Ni4In2SnSb (Pm)

Ni4In2SnSb was derived from Cu2InSn (P21/m) by relaxing it anew from a structure of space group Pmc21, then replacing 50% of the Sn by Sb in an ordered pattern, then replacing Cu by Ni.

Method
r2SCAN: meta-GGA DFT, gave the structure
HSE06: hybrid DFT, relaxed for itself
PBEsol: plane-wave DFT, relaxed for itself
MACE-MPA-0: machine-learned potential, relaxed for itself

Computing times, on virtual CPUs of a shared AMD EPYC server
Method | k-points | One run
r2SCAN | 10×8×6 | 3.5 min on 1 CPU
PBEsol | 10×8×6 | 2.5 min on 1 CPU
r2SCAN (second run) | 10×8×6 | 5.1 min on 2 CPUs
HSEsol | 8×7×5 | 3.5 min on 6 CPUs
HSE06 | 8×7×5 | 4.3 min on 6 CPUs
MACE-MPA-0 | n/a | under 1 s on 1 CPU
PBEsol+DMFT (w2dynamics) | 10×6×6 | not given
One run is the wall time to compute the 8-atom cell from scratch, at fixed geometry with those k-points, plus any analysis of its bands, orbitals and charges, which differs between methods. DMFT's k-points and times are for primitive cells, which can have fewer atoms, and one run covers its bands and all the iterations of its loop.

The properties listed below are for a state with no moment on Ni. HSE06 tends to make a metal's bands too wide and its moments too large, so a GGA is often nearer to measurement. The density of states is a broadened average over interpolated bands, and can be 20% or more from the value at the Fermi level itself.

Structure
data_Ni4In2SnSb
_symmetry_space_group_name_H-M 'Pm'
_symmetry_Int_Tables_number 6
_cell_length_a 5.369
_cell_length_b 3.972
_cell_length_c 6.032
_cell_angle_alpha 90
_cell_angle_beta 90.43
_cell_angle_gamma 90
loop_
_atom_site_label
_atom_site_fract_x
_atom_site_fract_y
_atom_site_fract_z
Ni1 0.0889 0 0.0013
Ni2 0.9121 0 0.517
Ni3 0.3955 0.5 0.0535
Ni4 0.5949 0.5 0.5564
In1 0.3893 0 0.3455
In2 0.6141 0 0.854
Sb1 0.137 0.5 0.7017
Sn1 0.8682 0.5 0.205

Properties
Formation energy (eV/atom): r2SCAN gives −0.123, HSE06 gives −0.212, PBEsol gives −0.186, MACE-MPA-0 gives −0.151
Volume per atom (Å³): r2SCAN gives 16.08, HSE06 gives 16.01, PBEsol gives 15.78, MACE-MPA-0 gives 16.49
Bulk modulus (GPa): MACE-MPA-0 gives 104
Density of states at E_F (states/eV per atom): r2SCAN gives 0.44, HSE06 gives 0.32, PBEsol gives 0.46

It has no band gap in r2SCAN. It has none in HSEsol or HSE06 either. Dynamical mean-field theory (PBEsol+DMFT in w2dynamics; U = 8.5 eV and J = 0.93 eV on Ni d; a static U of 2 eV on Sb p) describes the paramagnet at 600 K. Such results depend on U and J, and some true Mott insulators stay metals. The paramagnet is a Fermi liquid. It has a mass enhancement of 1.2 and no large unscreened d moment.

Stability
At 0 K, MACE-MPA-0 finds no imaginary vibration in a supercell of 64 atoms.